Relaxed structures: CuPN2

In CuPN2, one P atom in 10 was replaced by V or Re. All runs used one cell of 40 atoms, in which the atoms and the lattice relaxed.

V substituting for P in CuPN2 (I-42d), 1 in 10, relaxed in HSE06:
{"group": "I-4", "cell": {"a": 10.028, "c": 7.762}, "sites": [["Cu", "2b", 0, 0, 0.5], ["Cu", "2d", 0, 0.5, 0.75], ["Cu", "8g", 0.0938, 0.7032, 0.0043], ["Cu", "8g", 0.0972, 0.1955, 0.2431], ["N", "8g", 0.0129, 0.368, 0.3747], ["N", "8g", 0.0299, 0.8129, 0.6209], ["N", "8g", 0.0728, 0.8768, 0.1406], ["N", "8g", 0.0854, 0.3338, 0.8698], ["N", "8g", 0.2212, 0.764, 0.3842], ["P", "2c", 0, 0.5, 0.25], ["P", "8g", 0.1009, 0.6982, 0.5015], ["P", "8g", 0.1044, 0.2046, 0.7407], ["V", "2a", 0, 0, 0]]}

V substituting for P in CuPN2 (I-42d), 1 in 10, relaxed in PBEsol:
{"group": "I-4", "cell": {"a": 9.867, "c": 7.899}, "sites": [["Cu", "2b", 0, 0, 0.5], ["Cu", "2c", 0, 0.5, 0.25], ["Cu", "8g", 0.0923, 0.2052, 0.7549], ["Cu", "8g", 0.0975, 0.696, 0.9925], ["N", "8g", 0.0178, 0.8659, 0.125], ["N", "8g", 0.0324, 0.317, 0.3709], ["N", "8g", 0.0709, 0.3717, 0.8928], ["N", "8g", 0.081, 0.8357, 0.6197], ["N", "8g", 0.2256, 0.2621, 0.1347], ["P", "2a", 0, 0, 0], ["P", "8g", 0.101, 0.1978, 0.2515], ["P", "8g", 0.1044, 0.7039, 0.4907], ["V", "2d", 0, 0.5, 0.75]]}

V substituting for P in CuPN2 (I-42d), 1 in 10, relaxed in r2SCAN:
{"group": "I-4", "cell": {"a": 9.968, "c": 7.83}, "sites": [["Cu", "2a", 0, 0, 0], ["Cu", "2c", 0, 0.5, 0.25], ["Cu", "8g", 0.0923, 0.2949, 0.5054], ["Cu", "8g", 0.0969, 0.8047, 0.7404], ["N", "8g", 0.015, 0.6327, 0.8751], ["N", "8g", 0.0306, 0.1856, 0.1205], ["N", "8g", 0.0722, 0.1266, 0.6432], ["N", "8g", 0.0836, 0.6653, 0.369], ["N", "8g", 0.2234, 0.2371, 0.8853], ["P", "2d", 0, 0.5, 0.75], ["P", "8g", 0.1008, 0.3022, 0.0019], ["P", "8g", 0.1048, 0.7958, 0.2401], ["V", "2b", 0, 0, 0.5]]}

Re substituting for P in CuPN2 (I-42d), 1 in 10, relaxed in HSE06:
{"group": "I-4", "cell": {"a": 10.025, "c": 7.858}, "sites": [["Cu", "2a", 0, 0, 0], ["Cu", "2c", 0, 0.5, 0.25], ["Cu", "8g", 0.0913, 0.2921, 0.5054], ["Cu", "8g", 0.1002, 0.8033, 0.7464], ["N", "8g", 0.0115, 0.6308, 0.8754], ["N", "8g", 0.0299, 0.1892, 0.1177], ["N", "8g", 0.0714, 0.1267, 0.6548], ["N", "8g", 0.0844, 0.6672, 0.3688], ["N", "8g", 0.2242, 0.2372, 0.8871], ["P", "2d", 0, 0.5, 0.75], ["P", "8g", 0.1022, 0.3038, 0.0011], ["P", "8g", 0.1045, 0.7928, 0.2349], ["Re", "2b", 0, 0, 0.5]]}

Re substituting for P in CuPN2 (I-42d), 1 in 10, relaxed in PBEsol:
{"group": "I-4", "cell": {"a": 9.866, "c": 7.983}, "sites": [["Cu", "2a", 0, 0, 0], ["Cu", "2c", 0, 0.5, 0.25], ["Cu", "8g", 0.0901, 0.2893, 0.5058], ["Cu", "8g", 0.1004, 0.8036, 0.7456], ["N", "8g", 0.0174, 0.6328, 0.8758], ["N", "8g", 0.0327, 0.1852, 0.1176], ["N", "8g", 0.07, 0.1305, 0.6555], ["N", "8g", 0.0799, 0.665, 0.3693], ["N", "8g", 0.2279, 0.2391, 0.8867], ["P", "2d", 0, 0.5, 0.75], ["P", "8g", 0.102, 0.3044, 0.0006], ["P", "8g", 0.1041, 0.7927, 0.2351], ["Re", "2b", 0, 0, 0.5]]}

Re substituting for P in CuPN2 (I-42d), 1 in 10, relaxed in r2SCAN:
{"group": "I-4", "cell": {"a": 9.967, "c": 7.921}, "sites": [["Cu", "2a", 0, 0, 0], ["Cu", "2c", 0, 0.5, 0.25], ["Cu", "8g", 0.0892, 0.2873, 0.5051], ["Cu", "8g", 0.1002, 0.8041, 0.7433], ["N", "8g", 0.0137, 0.6314, 0.8755], ["N", "8g", 0.0308, 0.188, 0.1168], ["N", "8g", 0.0709, 0.1285, 0.6575], ["N", "8g", 0.0825, 0.6662, 0.3683], ["N", "8g", 0.2262, 0.2382, 0.8878], ["P", "2d", 0, 0.5, 0.75], ["P", "8g", 0.102, 0.3046, 0.0009], ["P", "8g", 0.1045, 0.7927, 0.234], ["Re", "2b", 0, 0, 0.5]]}
